Relaxed structures: Fe2SiP

In Fe2SiP, the spins of the Fe atoms were started parallel, alternating in sign from one plane of Fe to the next, or absent. Indices refer to the conventional cell of the ordered crystal (Pmc21). The atoms, the lattice and the sizes of the moments relaxed in each state.

Fe2SiP (Pmc21), spins ferromagnetic, relaxed in PBE (VASP):
{"group": "Pmc2_1", "cell": {"a": 2.948, "b": 5.912, "c": 5.275}, "sites": [["Fe", "2a", 0, 0.4529, 0.5007], ["Fe", "2b", 0.5, 0.0577, 0.4984], ["P", "2b", 0.5, 0.3097, 0.814], ["Si", "2a", 0, 0.1874, 0.1869]]}

Fe2SiP (Pmc21), spins alternating (001) planes, relaxed in PBE (VASP):
{"group": "Pmc2_1", "cell": {"a": 2.935, "b": 5.905, "c": 5.297}, "sites": [["Fe", "2a", 0, 0.0493, 0.9969], ["Fe", "2b", 0.5, 0.4433, 0.0032], ["P", "2b", 0.5, 0.1906, 0.6866], ["Si", "2a", 0, 0.3115, 0.3132]]}

Fe2SiP (Pmc21), spins alternating (100) planes, relaxed in PBE (VASP):
{"group": "Pmc2_1", "cell": {"a": 2.867, "b": 5.945, "c": 5.325}, "sites": [["Fe", "2a", 0, 0.4525, 0.4971], ["Fe", "2b", 0.5, 0.0536, 0.5033], ["P", "2b", 0.5, 0.3058, 0.1885], ["Si", "2a", 0, 0.1912, 0.8111]]}

Fe2SiP (Pmc21), no spin, relaxed in PBE (VASP):
{"group": "Pmc2_1", "cell": {"a": 2.867, "b": 5.945, "c": 5.325}, "sites": [["Fe", "2a", 0, 0.4525, 0.5029], ["Fe", "2b", 0.5, 0.0537, 0.4967], ["P", "2b", 0.5, 0.3058, 0.8115], ["Si", "2a", 0, 0.1912, 0.1889]]}
